Al2B2P3As (P3m1)

The starting structure is that of BP (P6_3mc), with 1/2 of the B replaced by Al and 1/4 of the P replaced by As in one ordered arrangement.

The geometry is from r2SCAN (our DFT code, 500 eV cutoff) under symmetry constraints. Values from the hybrid HSE06 (our DFT code) and PBEsol (our DFT code) follow a separate relaxation.

Computing times, on virtual CPUs of a shared AMD EPYC server
Method | k-points | One run
r2SCAN (our DFT code) | 13×13×3 | 61 s on 1 CPU
PBEsol (our DFT code) | 13×13×3 | 24 s on 1 CPU
r2SCAN+D3(BJ) (VASP) | 13×13×3 | not given
HISS (our DFT code) | 7×7×2 | 79 s on 1 CPU
HSE06 (our DFT code) | 7×7×2 | 79 s on 1 CPU
One run is the wall time to compute the 8-atom cell from scratch, at fixed geometry with those k-points, plus any analysis of its bands, orbitals and charges, which differs between methods. Semilocal runs correct the energies, forces and stresses of HISS (our DFT code) and HSE06 (our DFT code) for a coarse k-mesh, and a single run's time leaves them out.

The formation energy's elemental references include orthorhombic P. The HSE06 k-mesh is coarse, which can put its gap about 0.05 eV off.

data_Al2B2P3As
_symmetry_space_group_name_H-M 'P3m1'
_symmetry_Int_Tables_number 156
_cell_length_a 3.547
_cell_length_b 3.547
_cell_length_c 12.099
_cell_angle_alpha 90
_cell_angle_beta 90
_cell_angle_gamma 120
loop_
_atom_site_label
_atom_site_fract_x
_atom_site_fract_y
_atom_site_fract_z
B1 0.6667 0.3333 0.7379
B2 0.3333 0.6667 0.5203
Al1 0.6667 0.3333 0.2717
Al2 0.3333 0.6667 0.983
P1 0.6667 0.3333 0.4681
P2 0.6667 0.3333 0.902
P3 0.3333 0.6667 0.6853
As1 0.3333 0.6667 0.1818

Band gap (eV): r2SCAN gives 0.33, HSE06 gives 0.68, PBEsol gives 0.00
Formation energy (eV/atom): r2SCAN gives −0.235, HSE06 gives −0.226, PBEsol gives −0.140
Volume per atom (Å³): r2SCAN gives 16.47, HSE06 gives 16.34, PBEsol gives 16.21
Bulk modulus (GPa): PBEsol gives 102

In r2SCAN the valence edge is mainly As p. The hybrid HISS in our DFT code disagrees on the band gap, giving 1.00 eV.

At 0 K, r2SCAN finds no imaginary vibration at the zone centre, though the machine-learned potential PET-OMat-S finds it unstable, with imaginary vibration in a supercell of 32 atoms (down to 40i cm⁻¹).